Relaxed structures: YTaO4

In YTaO4, one Y atom in 4 was replaced by Cr, Ce or Re. All runs used one cell of 24 atoms, in which the atoms and the lattice relaxed.

YTaO4 (C2/c), relaxed in PBEsol (VASP):
{"group": "C2/c", "cell": {"a": 6.937, "b": 10.9, "c": 5.042, "beta": 130.44}, "sites": [["O", "8f", 0.1575, 0.2891, 0.6598], ["O", "8f", 0.2427, 0.4695, 0.2172], ["Ta", "4e", 0, 0.3998, 0.75], ["Y", "4e", 0, 0.1323, 0.25]]}

Cr substituting for Y in YTaO4 (C2/c), 1 in 4, spin-polarized, relaxed in PBEsol (VASP):
24
Lattice="-0.2047 -5.4273 -3.7881 -0.2047 5.4273 -3.7881 6.8659 0 0.0105" pbc="T T T"
O 3.949 -0.305 -6.697
O 0.484 -0.305 -6.553
Ta 2.217 1.045 -6.625
O 1.971 -2.277 -5.221
O 5.428 3.074 -4.922
Y 4.015 -1.438 -4.718
Ta 0.563 -1.06 -4.736
O 5.748 0.314 -4.659
O 2.308 0.375 -4.744
Y 0.623 3.989 -4.745
O 6.075 -2.353 -4.53
O 2.666 3.15 -4.242
O 0.497 2.159 -3.178
O 3.775 -3.111 -3.128
O 0.549 -0.454 -2.931
Y 5.854 -3.954 -2.832
Ta 5.854 1.056 -2.832
Cr 2.421 1.873 -2.837
O 4.294 -0.454 -2.744
O 1.067 -3.111 -2.546
O 4.345 2.159 -2.497
O 5.961 0.314 -1.005
Ta 4.28 -1.06 -0.939
O 2.535 0.375 -0.931
